Relaxed structures: MgHg3Zn2S6

In MgHg3Zn2S6, one Zn atom in 6 (site 1 of 2) was replaced by Al, Ga or Sb. All runs used one cell of 36 atoms, in which the atoms and the lattice relaxed.

MgHg3Zn2S6 (Cm), relaxed in r2SCAN:
{"group": "Cm", "cell": {"a": 14.973, "b": 4.001, "c": 9.599, "beta": 105.18}, "sites": [["Hg", "2a", 0.107, 0, 0.2243], ["Hg", "2a", 0.2225, 0.5, 0.9358], ["Hg", "2a", 0.2806, 0.5, 0.5562], ["Mg", "2a", 0.3918, 0, 0.28], ["S", "2a", 0.0028, 0.5, 0.134], ["S", "2a", 0.062, 0.5, 0.7545], ["S", "2a", 0.1705, 0, 0.4986], ["S", "2a", 0.2404, 0, 0.1074], ["S", "2a", 0.3616, 0.5, 0.8264], ["S", "2a", 0.4121, 0.5, 0.4327], ["Zn", "2a", 0.0511, 0, 0.6165], ["Zn", "2a", 0.4475, 0, 0.8838]]}

MgHg3Zn2S6 (Cm), relaxed in PBEsol:
{"group": "Cm", "cell": {"a": 14.827, "b": 3.978, "c": 9.548, "beta": 105.19}, "sites": [["Hg", "2a", 0.1055, 0, 0.2245], ["Hg", "2a", 0.2237, 0.5, 0.9379], ["Hg", "2a", 0.2802, 0.5, 0.5566], ["Mg", "2a", 0.3914, 0, 0.2805], ["S", "2a", 0.0026, 0.5, 0.1325], ["S", "2a", 0.0634, 0.5, 0.7547], ["S", "2a", 0.1707, 0, 0.4971], ["S", "2a", 0.239, 0, 0.1065], ["S", "2a", 0.3614, 0.5, 0.8258], ["S", "2a", 0.4123, 0.5, 0.4346], ["Zn", "2a", 0.052, 0, 0.6173], ["Zn", "2a", 0.4478, 0, 0.8821]]}

MgHg3Zn2S6 (Cm), relaxed in r2SCAN+D3(BJ):
{"group": "Cm", "cell": {"a": 14.905, "b": 3.975, "c": 9.551, "beta": 105.2}, "sites": [["Hg", "2a", 0.1071, 0, 0.2247], ["Hg", "2a", 0.2226, 0.5, 0.9354], ["Hg", "2a", 0.2808, 0.5, 0.5551], ["Mg", "2a", 0.3919, 0, 0.2799], ["S", "2a", 0.0025, 0.5, 0.1338], ["S", "2a", 0.062, 0.5, 0.7549], ["S", "2a", 0.1703, 0, 0.499], ["S", "2a", 0.2405, 0, 0.1078], ["S", "2a", 0.3614, 0.5, 0.8259], ["S", "2a", 0.4125, 0.5, 0.4328], ["Zn", "2a", 0.0512, 0, 0.6172], ["Zn", "2a", 0.4473, 0, 0.8836]]}

Al substituting for Zn (site 1 of 2) in MgHg3Zn2S6 (Cm), 1 in 6, relaxed in r2SCAN:
36
Lattice="-7.542 -6.0003 -0.0446 -7.542 6.0003 -0.0446 2.5485 0 -9.2589" pbc="T T T"
Hg -8.644 0 -8.81
Hg -0.979 -1.969 -8.693
Hg -0.979 1.969 -8.693
Zn -4.524 -3.992 -8.22
Al -4.496 0 -8.226
Zn -4.524 3.992 -8.22
S -3.402 -1.93 -7.654
S -10.937 0 -7.697
S -3.402 1.93 -7.654
S -6.56 -4.003 -7.052
S -6.512 0 -7.118
S -6.56 4.003 -7.052
Zn -6.702 -2.008 -5.784
Zn -6.702 2.008 -5.784
Zn 0.829 0 -5.718
Hg -10.363 0 -5.169
Hg -2.777 -2 -5.043
Hg -2.777 2 -5.043
S -8.791 -1.971 -4.701
S -8.791 1.971 -4.701
S -1.249 0 -4.626
S -5.132 -1.986 -4.052
S -12.664 0 -4.086
S -5.132 1.986 -4.052
Mg -5.191 -3.99 -2.639
Mg -5.216 0 -2.612
Mg -5.191 3.99 -2.639
Hg -8.608 -2.063 -2.162
Hg -8.608 2.063 -2.162
Hg -1.006 0 -2.079
S -7.214 -3.991 -1.276
S -7.214 3.991 -1.276
S -7.263 0 -1.224
S -10.894 -2.026 -1.081
S -3.343 0 -1.063
S -10.894 2.026 -1.081

Al substituting for Zn (site 1 of 2) in MgHg3Zn2S6 (Cm), 1 in 6, relaxed in PBEsol:
36
Lattice="-7.4537 -5.9753 -0.0393 -7.4537 5.9753 -0.0393 2.5249 0 -9.2184" pbc="T T T"
Hg -8.532 0 -8.779
Hg -0.976 -1.96 -8.677
Hg -0.976 1.96 -8.677
Zn -4.476 -3.982 -8.166
Al -4.444 0 -8.171
Zn -4.476 3.982 -8.166
S -10.798 0 -7.652
S -3.349 -1.938 -7.608
S -3.349 1.938 -7.608
S -6.466 0 -7.071
S -6.505 -3.987 -7.016
S -6.505 3.987 -7.016
Zn -6.635 -2.004 -5.756
Zn -6.635 2.004 -5.756
Zn 0.811 0 -5.701
Hg -10.228 0 -5.155
Hg -2.735 -1.99 -5.038
Hg -2.735 1.99 -5.038
S -8.7 -1.966 -4.652
S -8.7 1.966 -4.652
S -1.245 0 -4.588
S -12.51 0 -4.077
S -5.064 -1.979 -4.046
S -5.064 1.979 -4.046
Mg -5.118 -3.976 -2.63
Mg -5.14 0 -2.605
Mg -5.118 3.976 -2.63
Hg -8.481 -2.051 -2.141
Hg -0.963 0 -2.073
Hg -8.481 2.051 -2.141
S -7.129 -3.975 -1.252
S -7.129 3.975 -1.252
S -7.182 0 -1.214
S -10.749 -2.016 -1.054
S -10.749 2.016 -1.054
S -3.281 0 -1.045

Ga substituting for Zn (site 1 of 2) in MgHg3Zn2S6 (Cm), 1 in 6, relaxed in r2SCAN:
36
Lattice="-7.5522 -6.0014 -0.0329 -7.5522 6.0014 -0.0329 2.5664 0 -9.268" pbc="T T T"
Hg -8.626 0 -8.791
Hg -0.955 -1.981 -8.696
Hg -0.955 1.981 -8.696
Zn -4.512 -3.999 -8.221
Ga -4.482 0 -8.222
Zn -4.512 3.999 -8.221
S -3.361 -1.954 -7.652
S -10.926 0 -7.691
S -3.361 1.954 -7.652
S -6.527 0 -7.098
S -6.548 -4.004 -7.042
S -6.548 4.004 -7.042
Zn -6.717 -2.012 -5.77
Zn -6.717 2.012 -5.77
Zn 0.827 0 -5.717
Hg -10.384 0 -5.161
Hg -2.791 -2.002 -5.05
Hg -2.791 2.002 -5.05
S -8.81 -1.974 -4.705
S -8.81 1.974 -4.705
S -1.257 0 -4.631
S -12.68 0 -4.063
S -5.136 -1.987 -4.04
S -5.136 1.987 -4.04
Mg -5.199 -3.992 -2.623
Mg -5.205 0 -2.599
Mg -5.199 3.992 -2.623
Hg -8.619 -2.052 -2.161
Hg -8.619 2.052 -2.161
Hg -1.007 0 -2.081
S -7.229 -3.989 -1.267
S -7.229 3.989 -1.267
S -7.272 0 -1.237
S -10.902 -2.02 -1.061
S -10.902 2.02 -1.061
S -3.338 0 -1.042

Ga substituting for Zn (site 1 of 2) in MgHg3Zn2S6 (Cm), 1 in 6, relaxed in PBEsol:
36
Lattice="-7.4617 -5.9783 -0.0365 -7.4617 5.9783 -0.0365 2.5311 0 -9.2232" pbc="T T T"
Hg -8.526 0 -8.775
Hg -0.966 -1.969 -8.678
Hg -0.966 1.969 -8.678
Zn -4.474 -3.989 -8.169
Ga -4.444 0 -8.168
Zn -4.474 3.989 -8.169
S -10.799 0 -7.657
S -3.328 -1.961 -7.607
S -3.328 1.961 -7.607
S -6.492 0 -7.058
S -6.504 -3.989 -7.015
S -6.504 3.989 -7.015
Zn -6.648 -2.007 -5.75
Zn 0.806 0 -5.7
Zn -6.648 2.007 -5.75
Hg -10.243 0 -5.161
Hg -2.743 -1.994 -5.048
Hg -2.743 1.994 -5.048
S -8.716 -1.968 -4.656
S -8.716 1.968 -4.656
S -1.253 0 -4.589
S -12.523 0 -4.073
S -5.068 -1.98 -4.044
S -5.068 1.98 -4.044
Mg -5.125 -3.978 -2.626
Mg -5.135 0 -2.603
Mg -5.125 3.978 -2.626
Hg -8.489 -2.046 -2.142
Hg -0.967 0 -2.072
Hg -8.489 2.046 -2.142
S -7.141 -3.976 -1.251
S -7.141 3.976 -1.251
S -7.193 0 -1.233
S -10.759 -2.013 -1.051
S -10.759 2.013 -1.051
S -3.282 0 -1.032

Sb substituting for Zn (site 1 of 2) in MgHg3Zn2S6 (Cm), 1 in 6, relaxed in r2SCAN:
36
Lattice="-7.5006 -6.196 -0.0481 -7.5006 6.196 -0.0481 2.53 0 -9.1632" pbc="T T T"
Hg -8.584 0 -8.857
Hg -0.915 -2.133 -8.677
Hg -0.915 2.133 -8.677
Zn -4.559 -4.293 -8.208
Zn -4.559 4.293 -8.208
S -10.865 0 -7.688
S -3.227 -2.511 -7.589
Sb -4.145 0 -7.569
S -3.227 2.511 -7.589
S -6.55 -4.141 -6.951
S -6.623 0 -6.965
S -6.55 4.141 -6.951
Zn -6.713 -2.097 -5.689
Zn 0.742 0 -5.661
Zn -6.713 2.097 -5.689
Hg -10.304 0 -5.187
Hg -2.768 -2.174 -5.059
Hg -2.768 2.174 -5.059
S -1.41 0 -4.695
S -8.793 -2.008 -4.619
S -8.793 2.008 -4.619
S -12.619 0 -4.066
S -5.097 -2.055 -3.978
S -5.097 2.055 -3.978
Mg -5.198 -4.142 -2.644
Mg -5.193 0 -2.585
Mg -5.198 4.142 -2.644
Hg -1.122 0 -2.156
Hg -8.41 -2.001 -2.08
Hg -8.41 2.001 -2.08
S -7.282 -4.184 -1.355
S -7.282 4.184 -1.355
S -10.812 -2.066 -1.14
S -7.184 0 -1.123
S -10.812 2.066 -1.14
S -3.379 0 -0.942

Sb substituting for Zn (site 1 of 2) in MgHg3Zn2S6 (Cm), 1 in 6, relaxed in PBEsol:
36
Lattice="-7.4386 -6.1464 -0.0354 -7.4386 6.1464 -0.0354 2.5243 0 -9.1159" pbc="T T T"
Hg -8.518 0 -8.799
Hg -0.886 -2.106 -8.648
Hg -0.886 2.106 -8.648
Zn -4.512 -4.255 -8.139
Zn -4.512 4.255 -8.139
S -3.172 -2.474 -7.554
S -10.754 0 -7.61
S -3.172 2.474 -7.554
Sb -4.13 0 -7.497
S -6.494 -4.104 -6.904
S -6.628 0 -6.907
S -6.494 4.104 -6.904
Zn -6.674 -2.074 -5.649
Zn 0.74 0 -5.642
Zn -6.674 2.074 -5.649
Hg -10.198 0 -5.128
Hg -2.743 -2.144 -5.049
Hg -2.743 2.144 -5.049
S -1.395 0 -4.666
S -8.73 -2.004 -4.555
S -8.73 2.004 -4.555
S -5.044 -2.037 -3.97
S -12.502 0 -4.039
S -5.044 2.037 -3.97
Mg -5.138 -4.108 -2.623
Mg -5.154 0 -2.565
Mg -5.138 4.108 -2.623
Hg -1.087 0 -2.156
Hg -8.315 -1.992 -2.047
Hg -8.315 1.992 -2.047
S -7.212 -4.156 -1.322
S -7.212 4.156 -1.322
S -10.696 -2.045 -1.102
S -7.122 0 -1.067
S -10.696 2.045 -1.102
S -3.324 0 -0.942

Sb substituting for Zn (site 1 of 2) in MgHg3Zn2S6 (Cm), 1 in 6, relaxed in r2SCAN+D3(BJ):
36
Lattice="-7.46 -6.1705 -0.0486 -7.46 6.1705 -0.0486 2.5153 0 -9.088" pbc="T T T"
Hg -8.518 0 -8.772
Hg -0.927 -2.138 -8.606
Hg -0.927 2.138 -8.606
Zn -4.55 -4.284 -8.151
Zn -4.55 4.284 -8.151
S -10.807 0 -7.637
S -3.222 -2.516 -7.526
Sb -4.077 0 -7.479
S -3.222 2.516 -7.526
S -6.522 -4.122 -6.896
S -6.56 0 -6.92
S -6.522 4.122 -6.896
Zn -6.666 -2.084 -5.657
Zn -6.666 2.084 -5.657
Zn 0.73 0 -5.623
Hg -10.26 0 -5.148
Hg -2.752 -2.19 -4.995
Hg -2.752 2.19 -4.995
S -1.419 0 -4.685
S -8.736 -1.985 -4.585
S -8.736 1.985 -4.585
S -12.559 0 -4.037
S -5.072 -2.043 -3.937
S -5.072 2.043 -3.937
Mg -5.174 -4.128 -2.625
Mg -5.167 0 -2.552
Mg -5.174 4.128 -2.625
Hg -1.141 0 -2.162
Hg -8.346 -1.982 -2.056
Hg -8.346 1.982 -2.056
S -7.254 -4.175 -1.36
S -7.254 4.175 -1.36
S -10.747 -2.052 -1.143
S -7.13 0 -1.068
S -10.747 2.052 -1.143
S -3.365 0 -0.92
